Relaxed structures: SnSb

In SnSb, every Sb atom was replaced by P, As or Pb. Each began in the structure of SnSb, and the atoms and the lattice relaxed within its symmetry.

SnPb (Fm-3m), unstable to distortion according to a learned potential, relaxed in PBEsol (VASP):
{"group": "Fm-3m", "cell": {"a": 6.223}, "sites": [["Pb", "4a", 0, 0, 0], ["Sn", "4b", 0, 0, 0.5]]}

SnPb (Fm-3m), held on the lattice of SnSb, relaxed in PBEsol (VASP):
{"group": "Fm-3m", "cell": {"a": 6.093}, "sites": [["Pb", "4a", 0, 0, 0], ["Sn", "4b", 0, 0, 0.5]]}
